SnSiO4 (I41md)

This crystal was derived from SiO2 (P42/mnm) by replacing 50% of the Si by Ge in an ordered pattern, then replacing Ge by Sn.

Method
Our DFT code relaxed the cell in PBEsol, with our DFT code's soft PAW datasets, plane waves to 420 eV, Gaussian smearing of 0.1 eV. That geometry also served for G0W0@PBE (VASP). A copy was also relaxed with the machine-learned potential MACE-MPA-0.

Computing times, on virtual CPUs of a shared Intel Xeon (Granite Rapids) server
Method | k-points | One run
PBEsol (our DFT code) | 7×7×7 | 65 s on 1 CPU
r2SCAN+rVV10 (VASP) | 7×7×7 | not given
HSE06+D3(BJ)-ATM (our DFT code) | 4×4×4 | 2.9 min on 1 CPU
G0W0@PBE (VASP) | 3×3×3 | not given
MACE-MPA-0 | n/a | under 1 s on 1 CPU
One run is the wall time to compute the 12-atom cell from scratch, at fixed geometry with those k-points, plus any analysis of its bands, orbitals and charges, which differs between methods.

A machine-learned potential finds that this structure, once disturbed, distorts and gains at least 14 meV per atom. The G0W0@PBE gap is rough, as its k-mesh is coarse.

Properties
Property | Method and value
Band gap (eV) | PBEsol gives 2.40, G0W0@PBE gives 4.45
Formation energy (eV/atom) | PBEsol gives −2.134
Volume per atom (Å³) | PBEsol gives 10.02, MACE-MPA-0 gives 10.32
Bulk modulus (GPa) | PBEsol gives 215

In PBEsol the gap is direct; the valence edge is mainly O p; the conduction edge is mainly Sn s and O s.

Stability
At 0 K, PBEsol finds no imaginary vibration at the zone centre, though MACE-MPA-0 finds it unstable, with imaginary vibration at the zone centre (down to 69i cm⁻¹).

Structure
The crystal is tetragonal (I41md). Its primitive cell in fractional coordinates:
a, b, c = 5.392, 5.392, 5.392 Å; α, β, γ = 72.55°, 113.6°, 72.55°
O 0.9698 0.6865 0.2834
O 0.5284 0.6922 0.8363
O 0.9063 0.8135 0.7198
O 0.4706 0.8078 0.2784
O 0.9698 0.3135 0.6563
O 0.5284 0.3078 0.2206
O 0.5334 0.1865 0.7198
O 0.0863 0.1922 0.2784
Sn 0.25 0.5 0.75
Sn 0 0 0
Si 0.7535 0.5 0.2535
Si 0.5035 0 0.5035